Relaxed structures: C2H12F6N2Si

Hydrostatic pressure was applied to C2H12F6N2Si. The atoms and the lattice relaxed at each pressure.

C2H12F6N2Si (C2/c), relaxed in r2SCAN+D3(BJ) (our DFT code) (doubtful: two programs disagree under rVV10):
{"group": "C2/c", "cell": {"a": 9.534, "b": 9.532, "c": 9.169, "beta": 99.06}, "sites": [["C", "8f", 0.1982, 0.4476, 0.4986], ["F", "4e", 0, 0.0279, 0.75], ["F", "4e", 0, 0.3835, 0.75], ["F", "8f", 0.0006, 0.2044, 0.9348], ["F", "8f", 0.1805, 0.2042, 0.7793], ["H", "8f", 0.1232, 0.3894, 0.42], ["H", "8f", 0.1415, 0.49, 0.0692], ["H", "8f", 0.1426, 0.0978, 0.014], ["H", "8f", 0.1659, 0.0126, 0.6537], ["H", "8f", 0.2175, 0.3856, 0.856], ["H", "8f", 0.2295, 0.1246, 0.436], ["N", "8f", 0.2186, 0.0422, 0.0831], ["Si", "4e", 0, 0.2074, 0.75]]}

C2H12F6N2Si (C2/c), relaxed in rVV10 (our DFT code) (doubtful: two programs disagree under rVV10):
{"group": "C2/c", "cell": {"a": 9.631, "b": 9.561, "c": 9.329, "beta": 96.2}, "sites": [["C", "8f", 0.2048, 0.4556, 0.5013], ["F", "4e", 0, 0.0372, 0.75], ["F", "4e", 0, 0.3974, 0.75], ["F", "8f", 0.0019, 0.2158, 0.9347], ["F", "8f", 0.1803, 0.2152, 0.7687], ["H", "8f", 0.1298, 0.4013, 0.4247], ["H", "8f", 0.136, 0.1071, 0.0119], ["H", "8f", 0.1494, 0.4823, 0.0753], ["H", "8f", 0.152, 0.0035, 0.6497], ["H", "8f", 0.2264, 0.1202, 0.4391], ["H", "8f", 0.2309, 0.3759, 0.8596], ["N", "8f", 0.2086, 0.051, 0.0798], ["Si", "4e", 0, 0.2205, 0.75]]}

C2H12F6N2Si (C2/c), relaxed in BEEF-vdW (VASP):
{"group": "C2/c", "cell": {"a": 9.758, "b": 9.707, "c": 9.645, "beta": 96.46}, "sites": [["C", "8f", 0.208, 0.4594, 0.4988], ["F", "4e", 0, 0.0401, 0.75], ["F", "4e", 0, 0.3955, 0.75], ["F", "8f", 0.0037, 0.2164, 0.9294], ["F", "8f", 0.1782, 0.2165, 0.7674], ["H", "8f", 0.1372, 0.1087, 0.0144], ["H", "8f", 0.1373, 0.4027, 0.4247], ["H", "8f", 0.1506, 0.0012, 0.6452], ["H", "8f", 0.1508, 0.4784, 0.0662], ["H", "8f", 0.2235, 0.1114, 0.4398], ["H", "8f", 0.2336, 0.3776, 0.8603], ["N", "8f", 0.2067, 0.0527, 0.08], ["Si", "4e", 0, 0.2209, 0.75]]}

C2H12F6N2Si (C2/c), relaxed in r2SCAN+rVV10 (our DFT code):
{"group": "C2/c", "cell": {"a": 9.518, "b": 9.51, "c": 9.112, "beta": 99.2}, "sites": [["C", "8f", 0.1977, 0.4465, 0.4995], ["F", "4e", 0, 0.0268, 0.75], ["F", "4e", 0, 0.383, 0.75], ["F", "8f", 0.0001, 0.2036, 0.9358], ["F", "8f", 0.1809, 0.2034, 0.7803], ["H", "8f", 0.1224, 0.3878, 0.4204], ["H", "8f", 0.1407, 0.4907, 0.0704], ["H", "8f", 0.1427, 0.0971, 0.014], ["H", "8f", 0.1673, 0.0137, 0.6546], ["H", "8f", 0.2162, 0.3861, 0.8557], ["H", "8f", 0.2295, 0.1255, 0.4343], ["N", "8f", 0.2194, 0.0414, 0.0832], ["Si", "4e", 0, 0.2065, 0.75]]}

C2H12F6N2Si (C2/c), relaxed in HSE06+D3(BJ) (our DFT code):
{"group": "C2/c", "cell": {"a": 9.547, "b": 9.542, "c": 9.494, "beta": 97.56}, "sites": [["C", "8f", 0.2056, 0.4553, 0.4962], ["F", "4e", 0, 0.0358, 0.75], ["F", "4e", 0, 0.3904, 0.75], ["F", "8f", 0.0088, 0.2117, 0.9296], ["F", "8f", 0.1787, 0.2119, 0.7656], ["H", "8f", 0.1309, 0.3973, 0.4222], ["H", "8f", 0.1394, 0.1075, 0.0178], ["H", "8f", 0.1491, 0.4827, 0.0662], ["H", "8f", 0.1553, 0.0051, 0.6504], ["H", "8f", 0.223, 0.117, 0.4424], ["H", "8f", 0.2253, 0.3806, 0.8552], ["N", "8f", 0.2116, 0.0495, 0.084], ["Si", "4e", 0, 0.2155, 0.75]]}

C2H12F6N2Si (C2/c), at 3 GPa, relaxed in r2SCAN+D3(BJ) (our DFT code):
{"group": "C2/c", "cell": {"a": 9.809, "b": 9.061, "c": 8.204, "beta": 109.18}, "sites": [["C", "8f", 0.1792, 0.4226, 0.4969], ["F", "4e", 0, 0.0214, 0.75], ["F", "4e", 0, 0.3944, 0.75], ["F", "8f", 0.0098, 0.2058, 0.9577], ["F", "8f", 0.1848, 0.2082, 0.8112], ["H", "8f", 0.096, 0.3649, 0.3971], ["H", "8f", 0.1238, 0.0137, 0.9899], ["H", "8f", 0.129, 0.4966, 0.0559], ["H", "8f", 0.2088, 0.0638, 0.6768], ["H", "8f", 0.2386, 0.3993, 0.8745], ["H", "8f", 0.2416, 0.3446, 0.5922], ["N", "8f", 0.2231, 0.0015, 0.5797], ["Si", "4e", 0, 0.2111, 0.75]]}

C2H12F6N2Si (C2/c), at 3 GPa, relaxed in rVV10 (our DFT code):
{"group": "C2/c", "cell": {"a": 10.057, "b": 9.03, "c": 8.243, "beta": 110.68}, "sites": [["C", "8f", 0.179, 0.4184, 0.4984], ["F", "4e", 0, 0.02, 0.75], ["F", "4e", 0, 0.4002, 0.75], ["F", "8f", 0.0154, 0.2082, 0.9618], ["F", "8f", 0.1848, 0.2111, 0.8118], ["H", "8f", 0.0961, 0.359, 0.3973], ["H", "8f", 0.123, 0.0021, 0.9841], ["H", "8f", 0.1297, 0.4974, 0.0532], ["H", "8f", 0.2125, 0.0723, 0.6762], ["H", "8f", 0.2403, 0.3413, 0.5985], ["H", "8f", 0.2425, 0.4036, 0.8779], ["N", "8f", 0.2229, 0.0087, 0.5771], ["Si", "4e", 0, 0.2141, 0.75]]}

C2H12F6N2Si (C2/c), at 3 GPa, relaxed in r2SCAN+rVV10 (our DFT code):
{"group": "C2/c", "cell": {"a": 9.801, "b": 9.057, "c": 8.145, "beta": 109.64}, "sites": [["C", "8f", 0.1785, 0.4216, 0.4967], ["F", "4e", 0, 0.0211, 0.75], ["F", "4e", 0, 0.3943, 0.75], ["F", "8f", 0.0101, 0.2056, 0.9593], ["F", "8f", 0.1854, 0.2082, 0.8134], ["H", "8f", 0.0946, 0.3642, 0.3951], ["H", "8f", 0.1223, 0.0085, 0.9882], ["H", "8f", 0.1283, 0.4971, 0.0556], ["H", "8f", 0.2109, 0.0645, 0.6792], ["H", "8f", 0.2408, 0.3431, 0.5935], ["H", "8f", 0.241, 0.3993, 0.8771], ["N", "8f", 0.2228, 0.0031, 0.5794], ["Si", "4e", 0, 0.2111, 0.75]]}

C2H12F6N2Si (C2/c), at 3 GPa, relaxed in HSE06+D3(BJ) (our DFT code) (doubtful: this method may have relaxed the cell to another structure than the given one):
{"group": "C2/c", "cell": {"a": 9.717, "b": 8.808, "c": 8.849, "beta": 104.62}, "sites": [["C", "8f", 0.1861, 0.4367, 0.5073], ["F", "4e", 0, 0.0093, 0.75], ["F", "4e", 0, 0.3898, 0.75], ["F", "8f", 0.0104, 0.198, 0.9426], ["F", "8f", 0.181, 0.2012, 0.7892], ["H", "8f", 0.1039, 0.3693, 0.4312], ["H", "8f", 0.137, 0.4799, 0.0667], ["H", "8f", 0.1395, 0.0642, 0.0202], ["H", "8f", 0.2025, 0.0598, 0.6615], ["H", "8f", 0.2116, 0.4001, 0.85], ["H", "8f", 0.2439, 0.1362, 0.4087], ["N", "8f", 0.2305, 0.0146, 0.086], ["Si", "4e", 0, 0.1996, 0.75]]}
